Computed properties of ZrTa4Mo (Amm2)

This crystal was built from Nb5Mo (Cmmm) by replacing 80% of the Nb by Ta in an ordered pattern, then replacing Nb by Zr.

How was it computed?
VASP relaxed the cell in r2SCAN, with PBE PAW potentials (Zr_sv, Mo_sv, Ta_pv), a 500 eV cutoff, Gaussian smearing of 0.1 eV. A copy was also relaxed with PBEsol (GPAW) and the machine-learned potential MACE-MPA-0.

Computing times, on virtual CPUs of a shared Intel Xeon server
Method | k-points | One run
r2SCAN (VASP) | 11×8×11 | not given
PBEsol (GPAW) | 11×8×11 | 4 min on 8 CPUs
TM (VASP) | 11×8×11 | not given
MACE-MPA-0 | n/a | under 1 s on 1 CPU
One run is the wall time to compute the 6-atom cell from scratch, at fixed geometry with those k-points, plus any analysis of its bands, orbitals and charges, which differs between methods.

The density of states is a broadened average over interpolated bands, and can be 20% or more from the value at the Fermi level itself.

Where are the atoms?
The crystal is orthorhombic (Amm2). Its primitive cell in POSCAR format:
ZrTa4Mo
1.0
3.2899 0 0
0 0 4.7455
1.645 -7.03 0
Ta Zr Mo
4 1 1
Direct
0.997 0 0.0061
0.3395 0 0.321
0.1566 0.5 0.6867
0.8392 0.5 0.3215
0.6687 0 0.6627
0.499 0.5 0.002

What is known of its stability?
At 0 K, MACE-MPA-0 finds no imaginary vibration in a supercell of 48 atoms. In r2SCAN it is unstable against its elements.

What does the calculation predict?
Formation energy (eV/atom): r2SCAN gives 0.056, PBEsol gives 0.039, MACE-MPA-0 gives 0.042
Volume per atom (Å³): r2SCAN gives 18.29, PBEsol gives 17.79, MACE-MPA-0 gives 18.35
Bulk modulus (GPa): MACE-MPA-0 gives 173
Density of states at E_F (states/eV per atom): r2SCAN gives 1.27, PBEsol gives 1.33

It has no band gap in r2SCAN.